Relaxed structures: TiIrSi2

Films of TiIrSi2 with (100) faces were cut to different thicknesses. Each has the bulk's composition, and bare surfaces. Indices refer to the conventional cell of the ordered crystal (Pmn21). The in-plane lattice was held at the bulk's, and all atoms relaxed.

The (100) surface of TiIrSi2 (Pmn21), 3.9 Å film, relaxed in PBE (VASP):
8
Lattice="5.7253 0 0 0 5.055 0 0 0 14.9722" pbc="T T F"
Si 1.948 0.573 6.329
Si 4.376 1.941 6.335
Ir 2.316 3.165 6.702
Ti 5.232 4.432 6.855
Ti 0.494 1.904 8.118
Ir 3.41 0.637 8.271
Si 3.777 3.1 8.643
Si 1.349 4.469 8.637
